Tetragonal Ta3NbV2C6 from first principles

The starting structure is that of TaC (Fm-3m), with 1/6 of the Ta replaced by Nb and 1/3 of the Ta replaced by V in one ordered arrangement.

The geometry is from r2SCAN (our DFT code, 500 eV cutoff) under symmetry constraints. Values from the hybrid HSE06 (our DFT code) and PBEsol (our DFT code) follow a separate relaxation.

Computing times, on virtual CPUs of a shared AMD EPYC server
Method | k-points | One run
r2SCAN (our DFT code) | 10×10×3 | 65 s on 1 CPU
r2SCAN (VASP) | 10×10×3 | not given
PBEsol (our DFT code) | 10×10×3 | 35 s on 1 CPU
OFR2 (VASP) | 10×10×3 | not given
r2SCAN+SOC (our DFT code) | 10×10×3 | 2.4 min on 1 CPU
HSE06 (our DFT code) | 10×10×3 | 72 s on 6 CPUs
One run is the wall time to compute the 12-atom cell from scratch, at fixed geometry with those k-points, plus any analysis of its bands, orbitals and charges, which differs between methods.

The formation energy's elemental references include diamond-cubic C. HSE06 tends to make a metal's bands too wide and its moments too large, so a GGA is often nearer to measurement. The density of states is a broadened average over interpolated bands, and can be 20% or more from the value at the Fermi level itself.

The crystal is tetragonal (P4mm). Its primitive cell in extended XYZ format, in Å:
12
Lattice="3.1053 0 0 0 3.1053 0 0 0 13.1012" pbc="T T T"
C 0 0 2.283
C 1.553 1.553 4.459
C 0 0 6.466
C 1.553 1.553 8.635
C 0 0 10.872
C 1.553 1.553 0.035
V 0 0 4.473
V 1.553 1.553 6.434
Nb 1.553 1.553 2.326
Ta 0 0 0.022
Ta 0 0 8.595
Ta 1.553 1.553 10.905

Property | Method and value
Formation energy (eV/atom) | r2SCAN gives −0.641, HSE06 gives −0.623, PBEsol gives −0.577
Volume per atom (Å³) | r2SCAN gives 10.53, HSE06 gives 10.37, PBEsol gives 10.34
Bulk modulus (GPa) | PBEsol gives 327
Density of states within 0.4 eV of E_F (states/eV per atom) | r2SCAN gives 0.44, HSE06 gives 0.33, PBEsol gives 0.45
Shear modulus (GPa) | PBEsol gives 215
Debye temperature from elasticity (K) | PBEsol gives 675

It has no band gap in r2SCAN, and the states at the Fermi level are mainly V d and Ta d. It has none in HSE06 either.

At 0 K, PBEsol finds an imaginary vibration in a supercell of 384 atoms, which may only come from too few k-points.